Relaxed structures: CuSbS2

In CuSbS2, every Sb atom was replaced by P or Bi. Each began in the structure of CuSbS2, and the atoms and the lattice relaxed within its symmetry.

CuBiS2 (Amm2), unstable to distortion according to a learned potential, relaxed in PBEsol (GPAW):
{"group": "Amm2", "cell": {"a": 3.568, "b": 3.588, "c": 12.227}, "sites": [["Bi", "2b", 0.5, 0, 0.0707], ["Cu", "2a", 0, 0, 0.862], ["S", "2a", 0, 0, 0.6756], ["S", "2b", 0.5, 0, 0.3917]]}
